Cs2CuCo3F12 (R-3m)

The starting structure is that of Cs2LiCr3F12 (R-3m), with Cr replaced by Co, and Li replaced by Cu.

Method
VASP relaxed the atoms and the lattice in PBE+U, with PBE PAW potentials (F, Co, Cu, Cs_sv), a 520 eV cutoff, Gaussian smearing of 0.05 eV, U = 3.32 eV on Co d and 4×4×4 k-points along the computed cell's own vectors. r2SCAN was run once at that geometry, with no U, from the same starting spins. The spins are collinear and spin–orbit coupling is left out, so no moment has an orbital part. An atom's moment is the part within a sphere round it, so the atoms' moments needn't add up to the cell's. In a test, such moments on V to Ni lay typically 0.2 to 0.4 μB from measured ordered moments. In a test, a search of spin orders like the one below ended with antiparallel spins for three in four known antiferromagnets, and with parallel ones for seven in eight ferromagnets.

Computing times, on virtual CPUs of a shared Intel Xeon server
Method | k-points | Work | Runs | Total CPU time
PBE+U (VASP) | 4×4×4 | 1 cell of 18 atoms, relaxed | 18 | 60 h
r2SCAN (VASP) | 4×4×4 | 1 cell of 18 atoms, fixed geometry | 1 | 1.9 h
A total includes any relaxation, mostly from another method's geometry, and further runs for band edges, spin states, other properties or references, whose cells and meshes can differ.

A machine-learned potential finds that the relaxed structure, once disturbed, distorts and gains about 5 meV per atom or more. In a metal, r2SCAN tends to overstate moments. The PBE+U formation energy is against the pure elements, each relaxed by the same method but with no U on Co. It includes the fitted corrections of Wang et al. (2021) that the Materials Project uses: −0.462 eV for each F and −1.638 eV for each Co. In a test on known compounds, such values lay typically 0.05 eV per atom from measured enthalpies, and over 0.18 in one case of ten. It doesn't show whether the crystal is stable against other compounds.

Structure
The crystal is trigonal, R-3m (No. 166, hexagonal axes), with a = 7.415 Å, c = 17.860 Å. These and the sites are of the conventional cell, and the computed one has 18 atoms.

Element | Site | Position | Spin moment in PBE+U (μB) | Spin moment in r2SCAN (μB)
F | 18h | 0.1292, 0.2585, 0.1906 | 0.12 | 0.13
F | 18h | 0.2617, 0.1309, 0.0617 | 0.15 | 0.15
Co | 9d | 0, 1/2, 1/2 | 3.13 | 3.11
Cu | 3a | 0, 0, 0 | 0.84 | 0.88
Cs | 6c | 0, 0, 0.3750 | 0.00 | 0.00

Results
Net spin moment of the 18-atom cell: PBE+U gives 12.00 μB, r2SCAN gives 12.00 μB
Formation energy: PBE+U gives −2.427 eV/atom
Volume: PBE+U gives 15.75 Å³ per atom

In PBE+U the state given has parallel spins, and no gap or one of under 0.1 eV. Its spins started with sizes of 4 μB on Co and 1 μB on Cu. The crystal was first relaxed from a start with parallel spins, and two other patterns of signs were then tried at that geometry. The first state is the one given. The nearest other had antiparallel spins that don't cancel, with a net moment of 4.88 μB for this cell, and lay 16 meV per atom of Co or Cu above it. An order that wasn't tried may lie lower. The relaxation kept the symmetry of the atoms and their starting spins. Any distortions of under 0.02 Å were then averaged out.